Orthorhombic MnAuNiAl from first principles

This crystal was built from MnRhNiGa (Pmmm; itself made from Ni2MnGa by substitution) by replacing Ga by Al, then replacing Rh by Au.

Structure relaxed by PBEsol in the program VASP. Relaxed separately: the hybrid HSE06 (our DFT code).

Computing times, on virtual CPUs of a shared AMD EPYC server
Method | k-points | One run
PBEsol (VASP) | 12×9×10 | not given
rMS-RPBEl (VASP) | 12×9×10 | not given
r2SCAN (our DFT code) | 12×9×10 | 81 s on 1 CPU
HSE06 (our DFT code) | 10×7×8 | 62 s on 6 CPUs
HISS (our DFT code) | 10×7×8 | 66 s on 6 CPUs
PBEsol+DMFT (w2dynamics) | 12×12×12 | not given
One run is the wall time to compute the 4-atom cell from scratch, at fixed geometry with those k-points, plus any analysis of its bands, orbitals and charges, which differs between methods. DMFT's k-points and times are for primitive cells, which can have fewer atoms, and one run covers its bands and all the iterations of its loop.

The cell's proportions changed by 29% as it relaxed. The formation energy's elemental references include antiferromagnetic fcc Mn. The anisotropy is the energy with the spins across an axis, as a mean over such directions, less that with them along it. Here that axis is the orthorhombic axis of 3.77 Å. It is the spin-orbit part alone, with no dipolar or shape energy, for a perfectly ordered crystal at 0 K, from the magnetic force theorem on a finer k-mesh than the one listed (in the first method, 17×17×17). In tests on 17 metals, PBEsol gave the measured sign for 16, but came within a factor of two for only 10. HSE06 tends to make a metal's bands too wide and its moments too large, so a GGA is often nearer to measurement. Bulk MnAuNiAl was computed with parallel spins. At its relaxed geometry under PBEsol, the lower of two antiparallel starts ends about 50 meV per magnetic atom lower, so the moment, gap and stability given are not the ground state's.

data_MnAuNiAl
_symmetry_space_group_name_H-M 'Pmmm'
_symmetry_Int_Tables_number 47
_cell_length_a 3.751
_cell_length_b 3.766
_cell_length_c 3.779
_cell_angle_alpha 90
_cell_angle_beta 90
_cell_angle_gamma 90
loop_
_atom_site_label
_atom_site_fract_x
_atom_site_fract_y
_atom_site_fract_z
Mn1 0 0 0
Ni1 0.5 0 0.5
Al1 0.5 0.5 0
Au1 0 0.5 0.5

Property | PBEsol | HSE06
Formation energy (eV/atom) | −0.241 | n/a
Spin moment per atom (μB) | 0.84 | 1.24
Volume per atom (Å³) | 13.35 | n/a
Magnetocrystalline anisotropy (positive for an easy axis), in meV/atom | −0.149 | n/a

It has no band gap in PBEsol, and the states at the Fermi level are mainly Mn d and Ni d. It has none in HSE06 or HISS either. LDA in our DFT code disagrees on the magnetocrystalline anisotropy (positive for an easy axis), giving −0.077 meV/atom. Dynamical mean-field theory (PBEsol+DMFT in w2dynamics; U = 6 eV and J = 0.76 eV on Mn d; U = 8.5 eV and J = 0.93 eV on Ni d) describes the paramagnet at 600 K. Such results depend on U and J. The paramagnet is a bad metal, in which d electrons of Mn scatter too strongly to form quasiparticles, so it has no mass enhancement. It has unscreened d moments of up to 3.3 μB.

At 0 K, PBEsol finds no imaginary vibration at the zone centre.